Relaxed structures: ZnSiO3

Biaxial strain was applied to ZnSiO3 in the (001) plane. Positive strain is tensile. The atoms and the rest of the lattice relaxed, so that the only stress is the imposed one.

ZnSiO3 (Ibam), relaxed in PBEsol (GPAW):
{"group": "Ibam", "cell": {"a": 9.373, "b": 10.951, "c": 5.514}, "sites": [["O", "8f", 0.2453, 0.5, 0.25], ["O", "8j", 0.1047, 0.1611, 0.5], ["O", "8j", 0.1054, 0.3329, 0], ["Si", "8j", 0.248, 0.4189, 0], ["Zn", "8g", 0, 0.2474, 0.25]]}

ZnSiO3 (Ibam), -1.5% biaxial strain in the (001) plane, relaxed in PBEsol (GPAW):
{"group": "Ibam", "cell": {"a": 9.231, "b": 10.786, "c": 5.494}, "sites": [["O", "8f", 0.2005, 0.5, 0.25], ["O", "8j", 0.1059, 0.132, 0], ["O", "8j", 0.1095, 0.3064, 0.5], ["Si", "8j", 0.2274, 0.4196, 0.5], ["Zn", "8g", 0, 0.2215, 0.25]]}

ZnSiO3 (Ibam), +1.5% biaxial strain in the (001) plane, relaxed in PBEsol (GPAW):
{"group": "Ibam", "cell": {"a": 9.512, "b": 11.114, "c": 5.448}, "sites": [["O", "8f", 0.2485, 0.5, 0.25], ["O", "8j", 0.1069, 0.164, 0], ["O", "8j", 0.107, 0.3342, 0.5], ["Si", "8j", 0.2493, 0.4177, 0.5], ["Zn", "8g", 0, 0.2492, 0.25]]}

ZnSiO3 (Ibam), +3% biaxial strain in the (001) plane, relaxed in PBEsol (GPAW):
{"group": "Ibam", "cell": {"a": 9.653, "b": 11.279, "c": 5.383}, "sites": [["O", "8f", 0.2498, 0.5, 0.25], ["O", "8j", 0.1088, 0.1654, 0], ["O", "8j", 0.1088, 0.3344, 0.5], ["Si", "8j", 0.2499, 0.4166, 0.5], ["Zn", "8g", 0, 0.2499, 0.25]]}

ZnSiO3 (Ibam), +3% biaxial strain in the (001) plane, other dimensions held, relaxed in PBEsol (GPAW):
{"group": "Cmme", "cell": {"a": 5.513, "b": 9.653, "c": 5.639}, "sites": [["O", "4e", 0.25, 0.25, 0], ["O", "8m", 0, 0.1083, 0.3303], ["Si", "4g", 0, 0.25, 0.1642], ["Zn", "4b", 0.25, 0, 0.5]]}
